Crystal record: CsCo2P2 (I4/mmm)

The starting structure is a calculated one from the Materials Cloud three-dimensional crystals database, as copied in the data set Massive Atomic Diversity.

How was it computed?
r2SCAN: meta-GGA DFT (our DFT code), gave the structure
HSE06: hybrid DFT (our DFT code), relaxed for itself
PBEsol: plane-wave DFT (our DFT code), relaxed for itself
PET-OMat-S: machine-learned potential, relaxed for itself

Computing times, on virtual CPUs of a shared AMD EPYC server
Method | k-points | One run
r2SCAN (our DFT code) | 11×11×11 | 59 s on 1 CPU
r2SCAN (VASP) | 11×11×11 | not given
PBEsol (our DFT code) | 11×11×11 | 42 s on 1 CPU
revTPSS (VASP) | 11×11×11 | not given
HSE06 (our DFT code) | 9×9×9 | 40 s on 8 CPUs
PET-OMat-S | n/a | under 1 s on 1 CPU
PBEsol+DMFT (w2dynamics) | 10×10×10 | not given
One run is the wall time to compute the 5-atom cell from scratch, at fixed geometry with those k-points, plus any analysis of its bands, orbitals and charges, which differs between methods. DMFT's k-points and times are for primitive cells, which can have fewer atoms, and one run covers its bands and all the iterations of its loop.

The properties listed below are for a state with no moment on Co. The formation energy's elemental references include orthorhombic P. HSE06 tends to make a metal's bands too wide and its moments too large, so a GGA is often nearer to measurement. The density of states is a broadened average over interpolated bands, and can be 20% or more from the value at the Fermi level itself.

What does the calculation predict?
Property | r2SCAN | HSE06 | PBEsol | PET-OMat-S
Formation energy (eV/atom) | −0.587 | −0.354 | −0.649 | −0.593
Volume per atom (Å³) | 19.65 | 19.23 | 18.93 | 20.18
Bulk modulus (GPa) | n/a | 66 | 62 | 51
Density of states at E_F (states/eV per atom) | 0.45 | 0.19 | 0.43 | n/a
Shear modulus (GPa) | n/a | 51 | 46 | 32
Debye temperature from elasticity (K) | n/a | 376 | 357 | 303
Highest phonon at Γ (cm⁻¹) | 391 | 416 | 400 | 376

It has no band gap in r2SCAN, and the states at the Fermi level are mainly Co d. It has none in HSE06 either. GAM in the program VASP disagrees on the density of states at E_F, giving 0.65 states/eV per atom. Dynamical mean-field theory (PBEsol+DMFT in w2dynamics; U = 7.3 eV and J = 0.88 eV on Co d; a static U of 2 eV on P p) describes the paramagnet at 600 K. Such results depend on U and J, and some true Mott insulators stay metals. The paramagnet is a Fermi liquid. It has a mass enhancement of 1.2 and no large unscreened d moment.

What is known of its stability?
At 0 K, r2SCAN finds no imaginary vibration at the zone centre.

Where are the atoms?
The crystal is tetragonal (I4/mmm). Its primitive cell in extended XYZ format, in Å:
5
Lattice="0 0 -3.6694 0 -3.6694 0 -7.2976 1.8347 -1.8347" pbc="T T T"
P -2.467 -1.835 -1.835
P -4.83 0 -3.669
Co -3.649 -1.835 -3.669
Co -3.649 0 -1.835
Cs 0 0 0